Orthorhombic Ta4WC5 from first principles

The starting structure is that of TaC (Fm-3m), with 1/5 of the Ta replaced by W in one ordered arrangement.

PBEsol: plane-wave DFT (GPAW), gave the structure
PET-OMat-S: machine-learned potential, relaxed for itself

Computing times, on virtual CPUs of a shared server
Method | k-points | One run
PBEsol (GPAW) | 10×10×10 | 6.2 min on 8 CPUs
PET-OMat-S | n/a | under 1 s on 1 CPU
One run is the wall time to compute the 10-atom cell from scratch, at fixed geometry with those k-points, plus any analysis of its bands, orbitals and charges, which differs between methods.

The density of states is a broadened average over interpolated bands, and can be 20% or more from the value at the Fermi level itself. The formation energy's elemental references include diamond-cubic C.

Method | Formation energy (eV/atom) | Volume per atom (Å³) | Bulk modulus (GPa) | Density of states at E_F (states/eV per atom)
PBEsol | −0.500 | 10.81 | n/a | 0.37
PET-OMat-S | −0.452 | 11.08 | 334 | n/a

It has no band gap in PBEsol, and the states at the Fermi level are mainly Ta d and W d.

A sample of this composition has been made, with a cell that fits Fm-3m (Demirskyi et al., 2023).

At 0 K, PET-OMat-S finds it unstable, with imaginary vibration in a supercell of 80 atoms (down to 130i cm⁻¹).

The crystal is orthorhombic (Immm). Its primitive cell in extended XYZ format, in Å:
10
Lattice="-3.1271 0 0 0 4.417 0 1.5635 -2.2085 -7.8265" pbc="T T T"
C -1.564 0 -3.125
C 0 2.208 -1.544
C -1.564 0 0
C -1.564 0 -6.282
C 0 2.208 -4.701
Ta -1.564 2.208 -3.131
Ta 0 0 -1.558
Ta -1.564 2.208 -6.269
Ta 0 0 -4.696
W -1.564 2.208 0